Relaxed structures: MnTe

Biaxial strain was applied to MnTe in the (11-20) plane. Positive strain is tensile. The atoms and the rest of the lattice relaxed, so that the only stress is the imposed one.

MnTe (P63/mmc), +2% biaxial strain in the (11-20) plane, spin-polarized, relaxed in PBEsol (GPAW) (doubtful):
{"group": "Cmcm", "cell": {"a": 3.922, "b": 7.015, "c": 6.313}, "sites": [["Mn", "4a", 0, 0, 0], ["Te", "4c", 0, 0.3316, 0.25]]}

MnTe (P63/mmc), +3% biaxial strain in the (11-20) plane, spin-polarized, relaxed in PBEsol (GPAW) (doubtful):
{"group": "Cmcm", "cell": {"a": 3.898, "b": 7.084, "c": 6.375}, "sites": [["Mn", "4a", 0, 0, 0], ["Te", "4c", 0, 0.331, 0.25]]}

MnTe (P63/mmc), +3% biaxial strain in the (11-20) plane, other dimensions held, spin-polarized, relaxed in PBEsol (GPAW) (doubtful):
{"group": "Cmcm", "cell": {"a": 3.971, "b": 7.084, "c": 6.375}, "sites": [["Mn", "4a", 0, 0, 0], ["Te", "4c", 0, 0.3321, 0.25]]}
